Relaxed structures: Cd3Hg3S4Te2

One point defect at a time was put into Cd3Hg3S4Te2: S vacancy (site 1 of 4); Hg vacancy (site 3 of 3). The perfect cell has 48 atoms. Its lattice was held, and the atoms relaxed.

Cd3Hg3S4Te2 (P3m1), relaxed in optPBE-vdW (VASP):
{"group": "P3m1", "cell": {"a": 4.384, "c": 21.673}, "sites": [["Cd", "1a", 0, 0, 0.154], ["Cd", "1c", "2/3", "1/3", 0.0005], ["Cd", "1c", "2/3", "1/3", 0.6558], ["Hg", "1a", 0, 0, 0.5007], ["Hg", "1a", 0, 0, 0.8471], ["Hg", "1c", "2/3", "1/3", 0.3451], ["S", "1a", 0, 0, 0.6224], ["S", "1a", 0, 0, 0.9671], ["S", "1c", "2/3", "1/3", 0.1202], ["S", "1c", "2/3", "1/3", 0.4647], ["Te", "1a", 0, 0, 0.2872], ["Te", "1c", "2/3", "1/3", 0.7893]]}

Cd3Hg3S4Te2 (P3m1), relaxed in r2SCAN+SOC (our DFT code):
{"group": "P3m1", "cell": {"a": 4.317, "c": 21.229}, "sites": [["Cd", "1a", 0, 0, 0.8458], ["Cd", "1c", "2/3", "1/3", 0.0002], ["Cd", "1c", "2/3", "1/3", 0.345], ["Hg", "1a", 0, 0, 0.1533], ["Hg", "1a", 0, 0, 0.5001], ["Hg", "1c", "2/3", "1/3", 0.6543], ["S", "1a", 0, 0, 0.0334], ["S", "1a", 0, 0, 0.3782], ["S", "1c", "2/3", "1/3", 0.5347], ["S", "1c", "2/3", "1/3", 0.8795], ["Te", "1a", 0, 0, 0.7113], ["Te", "1c", "2/3", "1/3", 0.2101]]}

Cd3Hg3S4Te2 (P3m1), relaxed in HSE06 (our DFT code):
{"group": "P3m1", "cell": {"a": 4.343, "c": 21.084}, "sites": [["Cd", "1a", 0, 0, 0.1548], ["Cd", "1c", "2/3", "1/3", 0.656], ["Cd", "1c", "2/3", "1/3", 0.9995], ["Hg", "1a", 0, 0, 0.5005], ["Hg", "1a", 0, 0, 0.8453], ["Hg", "1c", "2/3", "1/3", 0.3434], ["S", "1a", 0, 0, 0.6223], ["S", "1a", 0, 0, 0.9665], ["S", "1c", "2/3", "1/3", 0.1208], ["S", "1c", "2/3", "1/3", 0.4653], ["Te", "1a", 0, 0, 0.2893], ["Te", "1c", "2/3", "1/3", 0.7904]]}

Cd3Hg3S4Te2 (P3m1), relaxed in CAM-B3LYP+SOC (our DFT code):
{"group": "P3m1", "cell": {"a": 4.338, "c": 21.155}, "sites": [["Cd", "1a", 0, 0, 0.8444], ["Cd", "1c", "2/3", "1/3", 0.0003], ["Cd", "1c", "2/3", "1/3", 0.3434], ["Hg", "1a", 0, 0, 0.1553], ["Hg", "1a", 0, 0, 0.4993], ["Hg", "1c", "2/3", "1/3", 0.6569], ["S", "1a", 0, 0, 0.0343], ["S", "1a", 0, 0, 0.3779], ["S", "1c", "2/3", "1/3", 0.5352], ["S", "1c", "2/3", "1/3", 0.8793], ["Te", "1a", 0, 0, 0.7103], ["Te", "1c", "2/3", "1/3", 0.2095]]}

A neutral S vacancy (site 1 of 4) in Cd3Hg3S4Te2 (P3m1), 48-atom cell, relaxed in r2SCAN (our DFT code):
{"group": "P3m1", "cell": {"a": 8.653, "c": 21.26}, "sites": [["Cd", "1a", 0, 0, 0.1541], ["Cd", "1b", "1/3", "2/3", 0.04], ["Cd", "1b", "1/3", "2/3", 0.6528], ["Cd", "3d", 0.0037, 0.5019, 0.1468], ["Cd", "3d", 0.3324, 0.1662, 0.997], ["Cd", "3d", 0.3333, 0.1667, 0.6576], ["Hg", "1a", 0, 0, 0.4984], ["Hg", "1a", 0, 0, 0.8407], ["Hg", "1b", "1/3", "2/3", 0.3465], ["Hg", "3d", 0.0121, 0.506, 0.8545], ["Hg", "3d", 0.3386, 0.1693, 0.3405], ["Hg", "3d", 0.502, 0.004, 0.4989], ["S", "1a", 0, 0, 0.6219], ["S", "1a", 0, 0, 0.9636], ["S", "1b", "1/3", "2/3", 0.4649], ["S", "3d", 0.0121, 0.5061, 0.9741], ["S", "3d", 0.3304, 0.1652, 0.1183], ["S", "3d", 0.3339, 0.1669, 0.4613], ["S", "3d", 0.5007, 0.0013, 0.6215], ["Te", "1a", 0, 0, 0.2873], ["Te", "1b", "1/3", "2/3", 0.7889], ["Te", "3d", 0.0066, 0.5033, 0.2819], ["Te", "3d", 0.3437, 0.1719, 0.7933]]}

A neutral S vacancy (site 1 of 4) in Cd3Hg3S4Te2 (P3m1), 48-atom cell, relaxed in PBEsol (our DFT code):
{"group": "P3m1", "cell": {"a": 8.565, "c": 21.096}, "sites": [["Cd", "1a", 0, 0, 0.0394], ["Cd", "1a", 0, 0, 0.6533], ["Cd", "1c", "2/3", "1/3", 0.1542], ["Cd", "3d", 0.1635, 0.3271, 0.1464], ["Cd", "3d", 0.5, 0, 0.658], ["Cd", "3d", 0.5007, 0.0014, 0.9974], ["Hg", "1a", 0, 0, 0.3464], ["Hg", "1c", "2/3", "1/3", 0.4984], ["Hg", "1c", "2/3", "1/3", 0.8407], ["Hg", "3d", 0.0055, 0.5027, 0.3406], ["Hg", "3d", 0.1606, 0.3212, 0.8549], ["Hg", "3d", 0.1685, 0.337, 0.499], ["S", "1a", 0, 0, 0.4647], ["S", "1c", "2/3", "1/3", 0.6217], ["S", "1c", "2/3", "1/3", 0.963], ["S", "3d", 0.0007, 0.5003, 0.461], ["S", "3d", 0.1603, 0.3206, 0.9743], ["S", "3d", 0.1673, 0.3346, 0.6214], ["S", "3d", 0.5015, 0.0031, 0.1184], ["Te", "1a", 0, 0, 0.7888], ["Te", "1c", "2/3", "1/3", 0.287], ["Te", "3d", 0.0113, 0.5057, 0.7932], ["Te", "3d", 0.1632, 0.3265, 0.2814]]}

A neutral S vacancy (site 1 of 4) in Cd3Hg3S4Te2 (P3m1), 48-atom cell, relaxed in optPBE-vdW (VASP):
{"group": "P3m1", "cell": {"a": 8.768, "c": 21.673}, "sites": [["Cd", "1a", 0, 0, 0.0431], ["Cd", "1a", 0, 0, 0.6527], ["Cd", "1c", "2/3", "1/3", 0.1545], ["Cd", "3d", 0.1667, 0.3335, 0.1475], ["Cd", "3d", 0.5001, 0.0002, 0.6584], ["Cd", "3d", 0.5002, 0.0003, 0.9963], ["Hg", "1a", 0, 0, 0.3477], ["Hg", "1c", "2/3", "1/3", 0.4993], ["Hg", "1c", "2/3", "1/3", 0.8399], ["Hg", "3d", 0.0058, 0.5029, 0.34], ["Hg", "3d", 0.1599, 0.3199, 0.855], ["Hg", "3d", 0.1694, 0.3388, 0.4996], ["S", "1a", 0, 0, 0.4654], ["S", "1c", "2/3", "1/3", 0.6221], ["S", "1c", "2/3", "1/3", 0.963], ["S", "3d", 0.0004, 0.5002, 0.4606], ["S", "3d", 0.1605, 0.321, 0.974], ["S", "3d", 0.1674, 0.3349, 0.6217], ["S", "3d", 0.5018, 0.0037, 0.1174], ["Te", "1a", 0, 0, 0.7879], ["Te", "1c", "2/3", "1/3", 0.2865], ["Te", "3d", 0.0118, 0.5059, 0.7927], ["Te", "3d", 0.1626, 0.3251, 0.2813]]}

A neutral S vacancy (site 1 of 4) in Cd3Hg3S4Te2 (P3m1), 48-atom cell, relaxed in r2SCAN+SOC (our DFT code):
{"group": "P3m1", "cell": {"a": 8.634, "c": 21.229}, "sites": [["Cd", "1a", 0, 0, 0.0396], ["Cd", "1a", 0, 0, 0.6528], ["Cd", "1c", "2/3", "1/3", 0.1542], ["Cd", "3d", 0, 0.5, 0.6573], ["Cd", "3d", 0.1641, 0.3281, 0.1471], ["Cd", "3d", 0.5002, 0.0005, 0.9969], ["Hg", "1a", 0, 0, 0.3465], ["Hg", "1c", "2/3", "1/3", 0.4982], ["Hg", "1c", "2/3", "1/3", 0.8412], ["Hg", "3d", 0.0048, 0.5024, 0.3409], ["Hg", "3d", 0.1609, 0.3219, 0.8542], ["Hg", "3d", 0.1685, 0.3371, 0.4986], ["S", "1a", 0, 0, 0.4648], ["S", "1c", "2/3", "1/3", 0.6215], ["S", "1c", "2/3", "1/3", 0.9635], ["S", "3d", 0.0005, 0.5003, 0.4614], ["S", "3d", 0.1604, 0.3209, 0.9736], ["S", "3d", 0.1673, 0.3346, 0.6211], ["S", "3d", 0.5013, 0.0027, 0.1185], ["Te", "1a", 0, 0, 0.7891], ["Te", "1c", "2/3", "1/3", 0.2876], ["Te", "3d", 0.0098, 0.5049, 0.7933], ["Te", "3d", 0.1636, 0.3271, 0.2825]]}

A neutral S vacancy (site 1 of 4) in Cd3Hg3S4Te2 (P3m1), 48-atom cell, relaxed in HSE06 (our DFT code):
{"group": "P3m1", "cell": {"a": 8.687, "c": 21.084}, "sites": [["Cd", "1a", 0, 0, 0.1535], ["Cd", "1b", "1/3", "2/3", 0.0361], ["Cd", "1b", "1/3", "2/3", 0.6543], ["Cd", "3d", 0.001, 0.5005, 0.1473], ["Cd", "3d", 0.333, 0.1665, 0.9965], ["Cd", "3d", 0.3336, 0.1668, 0.658], ["Hg", "1a", 0, 0, 0.4995], ["Hg", "1a", 0, 0, 0.8407], ["Hg", "1b", "1/3", "2/3", 0.3456], ["Hg", "3d", 0.0096, 0.5048, 0.8523], ["Hg", "3d", 0.3376, 0.1688, 0.3398], ["Hg", "3d", 0.502, 0.0041, 0.4996], ["S", "1a", 0, 0, 0.6221], ["S", "1a", 0, 0, 0.9641], ["S", "1b", "1/3", "2/3", 0.465], ["S", "3d", 0.0096, 0.5048, 0.9729], ["S", "3d", 0.3306, 0.1653, 0.1189], ["S", "3d", 0.3339, 0.1669, 0.4617], ["S", "3d", 0.5005, 0.0009, 0.6217], ["Te", "1a", 0, 0, 0.2878], ["Te", "1b", "1/3", "2/3", 0.79], ["Te", "3d", 0.0061, 0.503, 0.2834], ["Te", "3d", 0.3418, 0.1709, 0.7935]]}

A neutral S vacancy (site 1 of 4) in Cd3Hg3S4Te2 (P3m1), 48-atom cell, relaxed in CAM-B3LYP+SOC (our DFT code):
{"group": "P3m1", "cell": {"a": 8.675, "c": 21.155}, "sites": [["Cd", "1a", 0, 0, 0.0391], ["Cd", "1a", 0, 0, 0.6559], ["Cd", "1c", "2/3", "1/3", 0.1541], ["Cd", "3d", 0.0005, 0.5002, 0.6584], ["Cd", "3d", 0.0013, 0.5006, 0.9958], ["Cd", "3d", 0.1685, 0.3369, 0.1491], ["Hg", "1a", 0, 0, 0.3442], ["Hg", "1c", "2/3", "1/3", 0.5], ["Hg", "1c", "2/3", "1/3", 0.8409], ["Hg", "3d", 0.0028, 0.5014, 0.3403], ["Hg", "3d", 0.1626, 0.3253, 0.8512], ["Hg", "3d", 0.1681, 0.3361, 0.4999], ["S", "1a", 0, 0, 0.4636], ["S", "1c", "2/3", "1/3", 0.6217], ["S", "1c", "2/3", "1/3", 0.9638], ["S", "3d", 0.0005, 0.5002, 0.4615], ["S", "3d", 0.1624, 0.3248, 0.9714], ["S", "3d", 0.167, 0.3339, 0.6212], ["S", "3d", 0.5014, 0.0027, 0.1186], ["Te", "1a", 0, 0, 0.7905], ["Te", "1c", "2/3", "1/3", 0.2879], ["Te", "3d", 0.0071, 0.5035, 0.7929], ["Te", "3d", 0.1645, 0.329, 0.2842]]}

A neutral Hg vacancy (site 3 of 3) in Cd3Hg3S4Te2 (P3m1), 48-atom cell, relaxed in r2SCAN (our DFT code):
{"group": "P3m1", "cell": {"a": 8.653, "c": 21.26}, "sites": [["Cd", "1a", 0, 0, 0.1479], ["Cd", "1b", "1/3", "2/3", 0.6567], ["Cd", "1b", "1/3", "2/3", 0.9932], ["Cd", "3d", 0.0009, 0.5005, 0.1501], ["Cd", "3d", 0.3222, 0.1611, 0.9961], ["Cd", "3d", 0.3328, 0.1664, 0.6628], ["Hg", "1a", 0, 0, 0.5037], ["Hg", "1b", "1/3", "2/3", 0.3491], ["Hg", "3d", 0.3333, 0.1666, 0.345], ["Hg", "3d", 0.5019, 0.0039, 0.5038], ["Hg", "3d", 0.5102, 0.0203, 0.8414], ["S", "1a", 0, 0, 0.6239], ["S", "1a", 0, 0, 0.9623], ["S", "1b", "1/3", "2/3", 0.1164], ["S", "1b", "1/3", "2/3", 0.4685], ["S", "3d", 0.3333, 0.1667, 0.4653], ["S", "3d", 0.3348, 0.1674, 0.119], ["S", "3d", 0.5013, 0.0025, 0.6254], ["S", "3d", 0.5015, 0.003, 0.9638], ["Te", "1a", 0, 0, 0.2864], ["Te", "1b", "1/3", "2/3", 0.7914], ["Te", "3d", 0.0028, 0.5014, 0.2876], ["Te", "3d", 0.2855, 0.1427, 0.7962]]}

A neutral Hg vacancy (site 3 of 3) in Cd3Hg3S4Te2 (P3m1), 48-atom cell, relaxed in PBEsol (our DFT code):
{"group": "P3m1", "cell": {"a": 8.565, "c": 21.096}, "sites": [["Cd", "1a", 0, 0, 0.1499], ["Cd", "1b", "1/3", "2/3", 0.6563], ["Cd", "1b", "1/3", "2/3", 0.9932], ["Cd", "3d", 0.0008, 0.5004, 0.1499], ["Cd", "3d", 0.32, 0.16, 0.9961], ["Cd", "3d", 0.3313, 0.1657, 0.6633], ["Hg", "1a", 0, 0, 0.5027], ["Hg", "1b", "1/3", "2/3", 0.3495], ["Hg", "3d", 0.3347, 0.1673, 0.3457], ["Hg", "3d", 0.5017, 0.0034, 0.504], ["Hg", "3d", 0.5097, 0.0195, 0.8418], ["S", "1a", 0, 0, 0.6234], ["S", "1a", 0, 0, 0.958], ["S", "1b", "1/3", "2/3", 0.116], ["S", "1b", "1/3", "2/3", 0.4684], ["S", "3d", 0.3338, 0.1669, 0.4653], ["S", "3d", 0.3338, 0.1669, 0.1185], ["S", "3d", 0.5015, 0.0031, 0.6258], ["S", "3d", 0.5017, 0.0035, 0.9636], ["Te", "1a", 0, 0, 0.2869], ["Te", "1b", "1/3", "2/3", 0.791], ["Te", "3d", 0.003, 0.5015, 0.2869], ["Te", "3d", 0.2786, 0.1393, 0.7969]]}

A neutral Hg vacancy (site 3 of 3) in Cd3Hg3S4Te2 (P3m1), 48-atom cell, relaxed in optPBE-vdW (VASP):
{"group": "P3m1", "cell": {"a": 8.768, "c": 21.673}, "sites": [["Cd", "1a", 0, 0, 0.1509], ["Cd", "1b", "1/3", "2/3", 0.6569], ["Cd", "1b", "1/3", "2/3", 0.9929], ["Cd", "3d", 0.0007, 0.5004, 0.1492], ["Cd", "3d", 0.3181, 0.159, 0.9963], ["Cd", "3d", 0.3318, 0.1659, 0.6637], ["Hg", "1a", 0, 0, 0.5036], ["Hg", "1b", "1/3", "2/3", 0.3499], ["Hg", "3d", 0.336, 0.168, 0.3453], ["Hg", "3d", 0.5021, 0.0043, 0.5046], ["Hg", "3d", 0.5101, 0.0203, 0.8423], ["S", "1a", 0, 0, 0.6239], ["S", "1a", 0, 0, 0.9569], ["S", "1b", "1/3", "2/3", 0.1155], ["S", "1b", "1/3", "2/3", 0.4685], ["S", "3d", 0.3331, 0.1665, 0.1182], ["S", "3d", 0.3337, 0.1668, 0.465], ["S", "3d", 0.5015, 0.0029, 0.6262], ["S", "3d", 0.5018, 0.0036, 0.9642], ["Te", "1a", 0, 0, 0.2869], ["Te", "1b", "1/3", "2/3", 0.7909], ["Te", "3d", 0.0038, 0.5019, 0.286], ["Te", "3d", 0.2793, 0.1397, 0.7964]]}

A neutral Hg vacancy (site 3 of 3) in Cd3Hg3S4Te2 (P3m1), 48-atom cell, relaxed in r2SCAN+SOC (our DFT code):
{"group": "P3m1", "cell": {"a": 8.634, "c": 21.229}, "sites": [["Cd", "1a", 0, 0, 0.1487], ["Cd", "1b", "1/3", "2/3", 0.6564], ["Cd", "1b", "1/3", "2/3", 0.9933], ["Cd", "3d", 0.0008, 0.5004, 0.1507], ["Cd", "3d", 0.3219, 0.1609, 0.9961], ["Cd", "3d", 0.333, 0.1665, 0.6624], ["Hg", "1a", 0, 0, 0.5034], ["Hg", "1b", "1/3", "2/3", 0.349], ["Hg", "3d", 0.3332, 0.1666, 0.3455], ["Hg", "3d", 0.5017, 0.0035, 0.5034], ["Hg", "3d", 0.5099, 0.0198, 0.8416], ["S", "1a", 0, 0, 0.6235], ["S", "1a", 0, 0, 0.9616], ["S", "1b", "1/3", "2/3", 0.1166], ["S", "1b", "1/3", "2/3", 0.4681], ["S", "3d", 0.3333, 0.1666, 0.4654], ["S", "3d", 0.3347, 0.1674, 0.119], ["S", "3d", 0.5012, 0.0024, 0.6248], ["S", "3d", 0.5015, 0.003, 0.9634], ["Te", "1a", 0, 0, 0.2871], ["Te", "1b", "1/3", "2/3", 0.7914], ["Te", "3d", 0.0024, 0.5012, 0.2882], ["Te", "3d", 0.287, 0.1435, 0.7962]]}
